Crystal record: HfMnRhFe (F-43m)

HfMnRhFe was built from HfMnRhCo (F-43m) by replacing Co by Fe.

r2SCAN: meta-GGA DFT (VASP), gave the structure
PBEsol: plane-wave DFT (VASP), relaxed for itself
PET-OMat-S: machine-learned potential, relaxed for itself

Computing times, on virtual CPUs of a shared Intel Xeon server
Method | k-points | One run
r2SCAN (VASP) | 11×11×11 | not given
PBEsol (VASP) | 11×11×11 | not given
r2SCAN+SOC (VASP) | 11×11×11 | not given
OFR2 (VASP) | 11×11×11 | not given
RPA@PBEsol (VASP) | n/a | not given
PET-OMat-S | n/a | under 1 s on 1 CPU
PBEsol+DMFT (w2dynamics) | 16×16×16 | 11 min on 8 CPUs
One run is the wall time to compute the 4-atom cell from scratch, at fixed geometry with those k-points, plus any analysis of its bands, orbitals and charges, which differs between methods. The RPA's time for a cell covers about twenty starts of its program, on the primitive cell and several k-meshes, which count as one run. DMFT's k-points and times are for primitive cells, which can have fewer atoms, and one run covers its bands and all the iterations of its loop.

r2SCAN tends to overstate a metal's moments. The formation energy's elemental references include antiferromagnetic fcc Mn. The density of states is a broadened average over interpolated bands, and can be 20% or more from the value at the Fermi level itself. Bulk HfMnRhFe was computed with parallel spins. At its relaxed geometry under PBEsol, one antiparallel start ends about 50 meV per magnetic atom higher, and no other order was tried. That test may not hold for r2SCAN, which finds much larger moments.

data_HfMnRhFe
_symmetry_space_group_name_H-M 'F-43m'
_symmetry_Int_Tables_number 216
_cell_length_a 6.191
_cell_length_b 6.191
_cell_length_c 6.191
_cell_angle_alpha 90
_cell_angle_beta 90
_cell_angle_gamma 90
loop_
_atom_site_label
_atom_site_fract_x
_atom_site_fract_y
_atom_site_fract_z
Mn1 0 0 0.5
Fe1 0.25 0.25 0.25
Rh1 0.25 0.25 0.75
Hf1 0 0 0

Formation energy (eV/atom): r2SCAN gives −0.363, PBEsol gives −0.288, PET-OMat-S gives −0.304
Spin moment per atom (μB): r2SCAN gives 1.35, PBEsol gives 1.08
Volume per atom (Å³): r2SCAN gives 14.83, PBEsol gives 14.05, PET-OMat-S gives 14.57
Density of states at E_F (states/eV per atom): r2SCAN gives 0.98, PBEsol gives 0.66
Highest phonon at Γ (cm⁻¹): PBEsol gives 205, PET-OMat-S gives 193

It has no band gap in r2SCAN. Dynamical mean-field theory (PBEsol+DMFT in w2dynamics; U = 6.6 eV and J = 0.82 eV on Fe d; U = 6 eV and J = 0.76 eV on Mn d; U = 4.5 eV and J = 0.67 eV on Rh d) describes the paramagnet at 600 K. Such results depend on U and J. The paramagnet is a metal whose carriers scatter off the localised d electrons of Mn, so no mass enhancement is given. It has unscreened d moments of up to 3.7 μB.

At 0 K, r2SCAN finds it unstable against strain, though PBEsol finds no imaginary vibration at the zone centre. The RPA's numerical error is about 5 meV per atom in a crystal with a clear gap and 15 in one without (40 in a magnetic metal), or at times three times that, so it doesn't resolve smaller differences. Its formation energies count from magnetic elements whose own energies can be 0.1 to 0.2 eV per atom off. In RPA@PBEsol (VASP), at the r2SCAN geometry and so with some strain energy, this crystal's formation energy from the elements is −0.327 eV/atom.